Relaxed structures: SrNbO3

One point defect at a time was put into SrNbO3: Nb vacancy; O interstitial; H interstitial. The perfect cell has 30 atoms. Its lattice was held, and the atoms relaxed.

SrNbO3 (I4/mcm), relaxed in r2SCAN+rVV10:
{"group": "I4/mcm", "cell": {"a": 5.665, "c": 8.095}, "sites": [["Nb", "4c", 0, 0, 0], ["O", "4a", 0, 0, 0.25], ["O", "8h", 0.2183, 0.2817, 0.5], ["Sr", "4b", 0, 0.5, 0.25]]}

A neutral Nb vacancy in SrNbO3 (I4/mcm), 30-atom cell, relaxed in r2SCAN:
{"group": "P-1", "cell": {"a": 5.683, "b": 5.683, "c": 12.81, "alpha": 102.82, "beta": 102.82, "gamma": 90.0}, "sites": [["Nb", "1g", 0, 0.5, 0.5], ["Nb", "2i", 0.158, 0.6702, 0.8337], ["Nb", "2i", 0.3468, 0.8379, 0.1709], ["O", "2i", 0.0675, 0.065, 0.1376], ["O", "2i", 0.0845, 0.6452, 0.6752], ["O", "2i", 0.1027, 0.5817, 0.1804], ["O", "2i", 0.2147, 0.2471, 0.5237], ["O", "2i", 0.2445, 0.692, 0.996], ["O", "2i", 0.2598, 0.6946, 0.4838], ["O", "2i", 0.3988, 0.4066, 0.8205], ["O", "2i", 0.3999, 0.9783, 0.3147], ["O", "2i", 0.4279, 0.928, 0.8625], ["Sr", "2i", 0.0127, 0.0749, 0.6394], ["Sr", "2i", 0.248, 0.25, 0.0002], ["Sr", "2i", 0.4523, 0.4392, 0.3564]]}

A neutral Nb vacancy in SrNbO3 (I4/mcm), 30-atom cell, relaxed in PBEsol:
{"group": "P-1", "cell": {"a": 5.653, "b": 5.653, "c": 12.75, "alpha": 102.81, "beta": 102.81, "gamma": 90.0}, "sites": [["Nb", "1b", 0, 0, 0.5], ["Nb", "2i", 0.1766, 0.1626, 0.8335], ["Nb", "2i", 0.3224, 0.3331, 0.1702], ["O", "2i", 0.0631, 0.0647, 0.1353], ["O", "2i", 0.0772, 0.587, 0.1795], ["O", "2i", 0.0893, 0.0259, 0.6746], ["O", "2i", 0.1857, 0.7176, 0.4742], ["O", "2i", 0.2551, 0.3072, 0.9964], ["O", "2i", 0.2821, 0.207, 0.5175], ["O", "2i", 0.4128, 0.331, 0.3146], ["O", "2i", 0.4229, 0.3998, 0.8176], ["O", "2i", 0.4311, 0.9272, 0.8633], ["Sr", "2i", 0.1367, 0.5632, 0.6387], ["Sr", "2i", 0.2531, 0.7509, 0.0004], ["Sr", "2i", 0.3987, 0.915, 0.3554]]}

A neutral Nb vacancy in SrNbO3 (I4/mcm), 30-atom cell, relaxed in r2SCAN+rVV10:
{"group": "P-1", "cell": {"a": 5.665, "b": 5.665, "c": 12.786, "alpha": 102.8, "beta": 102.8, "gamma": 90.0}, "sites": [["Nb", "1g", 0, 0.5, 0.5], ["Nb", "2i", 0.1587, 0.6698, 0.8337], ["Nb", "2i", 0.3461, 0.8387, 0.1716], ["O", "2i", 0.0671, 0.0644, 0.1374], ["O", "2i", 0.0831, 0.6441, 0.6749], ["O", "2i", 0.1028, 0.5816, 0.1802], ["O", "2i", 0.219, 0.2486, 0.5231], ["O", "2i", 0.2459, 0.6917, 0.9962], ["O", "2i", 0.258, 0.6999, 0.4846], ["O", "2i", 0.398, 0.4054, 0.8196], ["O", "2i", 0.3993, 0.9785, 0.3157], ["O", "2i", 0.4284, 0.9274, 0.8622], ["Sr", "2i", 0.0189, 0.0744, 0.6396], ["Sr", "2i", 0.2486, 0.2499, 0.0002], ["Sr", "2i", 0.4494, 0.4393, 0.3569]]}

A neutral O interstitial in SrNbO3 (I4/mcm), 30-atom cell, relaxed in r2SCAN:
{"group": "Fmm2", "cell": {"a": 8.037, "b": 24.326, "c": 8.037}, "sites": [["Nb", "8d", 0.2211, 0, 0.2574], ["Nb", "16e", 0.2488, 0.1666, 0.2587], ["O", "4a", 0, 0, 0.7583], ["O", "8b", 0.25, 0.25, 0.2592], ["O", "8c", 0, 0.0454, 0.2569], ["O", "8c", 0, 0.1676, 0.2827], ["O", "8c", 0, 0.172, 0.7357], ["O", "8d", 0.2491, 0, 0.5074], ["O", "16e", 0.2209, 0.0852, 0.7575], ["O", "16e", 0.2265, 0.1677, 0.0088], ["Sr", "8c", 0, 0.0823, 0.9816], ["Sr", "8c", 0, 0.0824, 0.5329], ["Sr", "8c", 0, 0.2495, 0.007]]}

A neutral O interstitial in SrNbO3 (I4/mcm), 30-atom cell, relaxed in PBEsol:
{"group": "Fmm2", "cell": {"a": 7.994, "b": 24.214, "c": 7.994}, "sites": [["Nb", "8d", 0.2218, 0, 0.7426], ["Nb", "16e", 0.2488, 0.1667, 0.7412], ["O", "4a", 0, 0, 0.2414], ["O", "8b", 0.25, 0.25, 0.2407], ["O", "8c", 0, 0.0455, 0.7432], ["O", "8c", 0, 0.1673, 0.7134], ["O", "8c", 0, 0.1718, 0.268], ["O", "8d", 0.2487, 0, 0.4926], ["O", "16e", 0.2206, 0.0848, 0.2427], ["O", "16e", 0.2227, 0.1676, 0.9911], ["Sr", "8c", 0, 0.0821, 0.4669], ["Sr", "8c", 0, 0.0821, 0.0186], ["Sr", "8c", 0, 0.2495, 0.9933]]}

A neutral O interstitial in SrNbO3 (I4/mcm), 30-atom cell, relaxed in r2SCAN+rVV10:
{"group": "Fmm2", "cell": {"a": 8.012, "b": 24.284, "c": 8.012}, "sites": [["Nb", "8d", 0.2215, 0, 0.2573], ["Nb", "16e", 0.2488, 0.1666, 0.2588], ["O", "4a", 0, 0, 0.7583], ["O", "8b", 0.25, 0.25, 0.2593], ["O", "8c", 0, 0.0455, 0.2569], ["O", "8c", 0, 0.1674, 0.2848], ["O", "8c", 0, 0.172, 0.7339], ["O", "8d", 0.249, 0, 0.5073], ["O", "16e", 0.2207, 0.085, 0.7574], ["O", "16e", 0.2246, 0.1677, 0.0089], ["Sr", "8c", 0, 0.0824, 0.9819], ["Sr", "8c", 0, 0.0825, 0.5324], ["Sr", "8c", 0, 0.2495, 0.0069]]}

A neutral H interstitial in SrNbO3 (I4/mcm), 30-atom cell, relaxed in r2SCAN:
31
Lattice="-5.6834 0 0 0 -5.6834 0 -2.8417 -2.8417 12.1631" pbc="T T T"
O -1.385 -4.121 0.027
O -1.505 -1.246 0.021
O -4.258 -4.168 0.113
Nb -2.923 -2.658 0.114
H -3.843 -1.723 1.336
O -5.671 -5.678 2.028
Sr -2.709 -5.548 2.101
O -2.461 -3.066 2.129
Sr -5.683 -2.876 2.111
O -4.02 -1.28 4.04
Nb -5.594 -5.683 4.105
O -4.313 -4.117 4.056
Nb -2.743 -2.842 4.102
O -1.471 -4.414 4.214
O -1.18 -1.565 4.162
Sr -2.817 -5.652 6.131
O -5.587 -5.609 6.125
Sr -5.637 -2.833 6.134
O -2.826 -2.827 6.127
O -4.398 -7.174 8.039
O -7.233 -6.884 8.087
Nb -2.836 -2.762 8.136
Nb -5.668 -5.615 8.157
O -4.107 -4.33 8.166
O -6.952 -4.045 8.195
O -2.985 -2.552 10.126
O -5.607 -5.729 10.165
Sr -2.915 -5.629 10.173
Sr -5.657 -2.686 10.198
O -7.201 -4.138 11.534
Nb -2.847 -8.424 12.157

A neutral H interstitial in SrNbO3 (I4/mcm), 30-atom cell, relaxed in PBEsol:
31
Lattice="-5.6529 0 0 0 -5.6529 0 -2.8265 -2.8265 12.1069" pbc="T T T"
O -1.376 -4.095 0.039
O -1.498 -1.237 0.015
O -4.228 -4.152 0.119
Nb -2.906 -2.645 0.106
H -3.841 -1.69 1.327
O -5.645 -5.652 2.023
Sr -2.689 -5.509 2.086
O -2.458 -3.033 2.114
Sr -5.655 -2.865 2.102
O -4.302 -4.082 4.034
O -3.984 -1.259 4.02
Nb -5.563 -5.654 4.084
Nb -2.728 -2.827 4.084
O -1.159 -1.571 4.147
O -1.476 -4.403 4.19
O -5.555 -5.574 6.097
Sr -2.806 -5.623 6.102
Sr -5.607 -2.824 6.106
O -2.811 -2.817 6.099
O -4.389 -7.151 8.001
O -7.209 -6.834 8.049
Nb -5.638 -5.586 8.118
O -4.071 -4.322 8.135
Nb -2.82 -2.748 8.1
O -6.9 -4.01 8.161
O -5.573 -5.71 10.123
Sr -2.903 -5.605 10.126
O -2.969 -2.532 10.084
Sr -5.62 -2.672 10.156
O -7.161 -4.125 11.46
Nb -2.826 -8.384 12.104

A neutral H interstitial in SrNbO3 (I4/mcm), 30-atom cell, relaxed in r2SCAN+rVV10:
31
Lattice="-5.6653 0 0 0 -5.6653 0 -2.8326 -2.8326 12.1421" pbc="T T T"
O -1.376 -4.106 0.031
O -1.5 -1.241 0.023
O -4.237 -4.161 0.115
Nb -2.914 -2.649 0.112
H -3.842 -1.704 1.331
O -5.653 -5.659 2.028
Sr -2.7 -5.53 2.095
O -2.46 -3.05 2.123
Sr -5.665 -2.867 2.104
O -3.996 -1.262 4.033
Nb -5.577 -5.664 4.097
O -4.312 -4.09 4.052
Nb -2.736 -2.832 4.095
O -1.479 -4.409 4.205
O -1.166 -1.57 4.154
O -5.573 -5.591 6.116
Sr -2.809 -5.635 6.12
Sr -5.619 -2.826 6.122
O -2.814 -2.818 6.117
O -4.395 -7.163 8.025
O -7.221 -6.852 8.078
Nb -5.65 -5.598 8.144
Nb -2.826 -2.754 8.124
O -4.083 -4.328 8.151
O -6.918 -4.022 8.185
O -5.583 -5.715 10.15
O -2.979 -2.544 10.11
Sr -2.907 -5.615 10.152
Sr -5.635 -2.678 10.179
O -7.177 -4.132 11.501
Nb -2.833 -8.401 12.139
